Relaxed structures: Sr3Hf2SnO9

Hydrostatic pressure was applied to Sr3Hf2SnO9. The atoms and the lattice relaxed at each pressure.

Sr3Hf2SnO9 (P4/mmm), at 2.5 GPa, relaxed in r2SCAN (VASP):
{"group": "P4/mmm", "cell": {"a": 4.08, "c": 12.188}, "sites": [["Hf", "2g", 0, 0, 0.1673], ["O", "1a", 0, 0, 0], ["O", "2e", 0, 0.5, 0.5], ["O", "2g", 0, 0, 0.3348], ["O", "4i", 0, 0.5, 0.1668], ["Sn", "1b", 0, 0, 0.5], ["Sr", "1c", 0.5, 0.5, 0], ["Sr", "2h", 0.5, 0.5, 0.3357]]}

Sr3Hf2SnO9 (P4/mmm), at 2.5 GPa, relaxed in PBE (VASP):
{"group": "P4/mmm", "cell": {"a": 4.115, "c": 12.284}, "sites": [["Hf", "2g", 0, 0, 0.1671], ["O", "1a", 0, 0, 0], ["O", "2e", 0, 0.5, 0.5], ["O", "2g", 0, 0, 0.3344], ["O", "4i", 0, 0.5, 0.1666], ["Sn", "1b", 0, 0, 0.5], ["Sr", "1c", 0.5, 0.5, 0], ["Sr", "2h", 0.5, 0.5, 0.3358]]}

Sr3Hf2SnO9 (P4/mmm), at 5 GPa, relaxed in r2SCAN (VASP):
{"group": "P4/mmm", "cell": {"a": 4.062, "c": 12.136}, "sites": [["Hf", "2g", 0, 0, 0.1674], ["O", "1a", 0, 0, 0], ["O", "2e", 0, 0.5, 0.5], ["O", "2g", 0, 0, 0.3348], ["O", "4i", 0, 0.5, 0.1669], ["Sn", "1b", 0, 0, 0.5], ["Sr", "1c", 0.5, 0.5, 0], ["Sr", "2h", 0.5, 0.5, 0.3356]]}

Sr3Hf2SnO9 (P4/mmm), at 5 GPa, relaxed in PBE (VASP):
{"group": "P4/mmm", "cell": {"a": 4.095, "c": 12.226}, "sites": [["Hf", "2g", 0, 0, 0.1671], ["O", "1a", 0, 0, 0], ["O", "2e", 0, 0.5, 0.5], ["O", "2g", 0, 0, 0.3345], ["O", "4i", 0, 0.5, 0.1666], ["Sn", "1b", 0, 0, 0.5], ["Sr", "1c", 0.5, 0.5, 0], ["Sr", "2h", 0.5, 0.5, 0.3357]]}

Sr3Hf2SnO9 (P4/mmm), at 7.5 GPa, relaxed in r2SCAN (VASP):
{"group": "P4/mmm", "cell": {"a": 4.045, "c": 12.087}, "sites": [["Hf", "2g", 0, 0, 0.1674], ["O", "1a", 0, 0, 0], ["O", "2e", 0, 0.5, 0.5], ["O", "2g", 0, 0, 0.3349], ["O", "4i", 0, 0.5, 0.1669], ["Sn", "1b", 0, 0, 0.5], ["Sr", "1c", 0.5, 0.5, 0], ["Sr", "2h", 0.5, 0.5, 0.3356]]}

Sr3Hf2SnO9 (P4/mmm), at 7.5 GPa, relaxed in PBE (VASP):
{"group": "P4/mmm", "cell": {"a": 4.077, "c": 12.171}, "sites": [["Hf", "2g", 0, 0, 0.1672], ["O", "1a", 0, 0, 0], ["O", "2e", 0, 0.5, 0.5], ["O", "2g", 0, 0, 0.3346], ["O", "4i", 0, 0.5, 0.1667], ["Sn", "1b", 0, 0, 0.5], ["Sr", "1c", 0.5, 0.5, 0], ["Sr", "2h", 0.5, 0.5, 0.3356]]}
